Orthorhombic HfTi3Pt6Ni6 from first principles

HfTi3Pt6Ni6 was modelled from Ti2Pt3Ni3 (Pmmm) by replacing 25% of the Ti by Hf in an ordered pattern.

VASP relaxed the cell in r2SCAN, with PBE PAW potentials (Ti_sv, Ni, Hf_pv, Pt), a 450 eV cutoff, Gaussian smearing of 0.1 eV. That geometry also served for BEEF-vdW (VASP). A copy was also relaxed with PBEsol (VASP) and the machine-learned potential MACE-MPA-0.

Computing times, on virtual CPUs of a shared Intel Xeon server
Method | k-points | One run
r2SCAN (VASP) | 6×6×6 | 6.4 min on 16 CPUs
PBEsol (VASP) | 6×6×6 | 2.6 min on 12 CPUs
BEEF-vdW (VASP) | 6×6×6 | 6.2 min on 4 CPUs
MACE-MPA-0 | n/a | under 1 s on 1 CPU
One run is the wall time to compute the 16-atom cell from scratch, at fixed geometry with those k-points, plus any analysis of its bands, orbitals and charges, which differs between methods.

The properties listed below are for a state with no moment on Ni. BEEF-vdW is a GGA with nonlocal correlation for dispersion forces, fitted with surface chemistry in mind. The density of states is a broadened average over interpolated bands, and can be 20% or more from the value at the Fermi level itself. A review of the runs doubts the density of states, as the average over energy may be far from the value at the Fermi level itself, and can even change the other way.

The crystal is orthorhombic, Fmm2 (No. 42), with a = 7.506 Å, b = 7.656 Å, c = 15.157 Å. Its sites are Hf 4a (0, 0, 0.8792); Ti 4a (0, 0, 0.3789), 4a (0, 0, 0.6224), 4a (0, 0, 0.1192); Ni 8d (0.256, 0, 0.0019), 8c (0, 0.255, 0.0017), 8c (0, 0.249, 0.2479); Pt 8d (0.246, 0, 0.2485), 8b (1/4, 1/4, 0.3798), 8b (1/4, 1/4, 0.1203).

At 0 K, MACE-MPA-0 finds no imaginary vibration in a supercell of 64 atoms. Its r2SCAN energy of mixing from Ti2Pt3Ni3 and Hf2Pt3Ni3 in the Pmmm structure is +6 meV/atom.

Property | Method and value
Formation energy (eV/atom) | r2SCAN gives −0.774, PBEsol gives −0.766, MACE-MPA-0 gives −0.735
Volume per atom (Å³) | r2SCAN gives 13.61, PBEsol gives 13.37, MACE-MPA-0 gives 13.90
Bulk modulus (GPa) | MACE-MPA-0 gives 223
Density of states within 0.4 eV of E_F (states/eV per atom) | r2SCAN gives 0.49, PBEsol gives 0.54, BEEF-vdW gives 0.61

It has no band gap in r2SCAN, and the states at the Fermi level are mainly Ti d and Ni d.